Computed properties of Pt2Zn3 (P63/mmc)

Pt2Zn3 was derived from Pt2Sn3 (P63/mmc) by replacing Sn by Zn.

The geometry is from PBEsol (420 eV cutoff) under symmetry constraints. Values from the machine-learned potential PET-OMat-S and r2SCAN follow a separate relaxation.

Computing times, on virtual CPUs of a shared Intel Xeon (Granite Rapids) server
Method | k-points | One run
PBEsol | 8×8×3 | 39 s on 1 CPU
r2SCAN | 8×8×3 | 38 s on 1 CPU
PET-OMat-S | n/a | under 1 s on 1 CPU
One run is the wall time to compute the 10-atom cell from scratch, at fixed geometry with those k-points, plus any analysis of its bands, orbitals and charges, which differs between methods.

The density of states is a broadened average over interpolated bands, and can be 20% or more from the value at the Fermi level itself. PBEsol: This metal's shear constants change too much with the k-mesh or smearing to give.

Formation energy (eV/atom): PBEsol gives −0.232, PET-OMat-S gives −0.313, r2SCAN gives −0.347
Volume per atom (Å³): PBEsol gives 16.76, PET-OMat-S gives 17.70, r2SCAN gives 16.99
Bulk modulus (GPa): PBEsol gives 125, PET-OMat-S gives 106, r2SCAN gives 123
Density of states at E_F (states/eV per atom): PBEsol gives 0.35, r2SCAN gives 0.33
Highest phonon at Γ (cm⁻¹): PBEsol gives 199, PET-OMat-S gives 184

It has no band gap in PBEsol.

At 0 K, PET-OMat-S finds a vibration that is very soft or unstable.

The crystal is hexagonal (P63/mmc). Its primitive cell in POSCAR format:
Pt2Zn3
1.0
3.9313 0 0
-1.9656 3.4046 0
0 0 12.5233
Zn Pt
6 4
Direct
0.6667 0.3333 0.0589
0.3333 0.6667 0.9411
0.6667 0.3333 0.4411
0.3333 0.6667 0.5589
0 0 0.25
0 0 0.75
0.3333 0.6667 0.1452
0.6667 0.3333 0.6452
0.3333 0.6667 0.3548
0.6667 0.3333 0.8548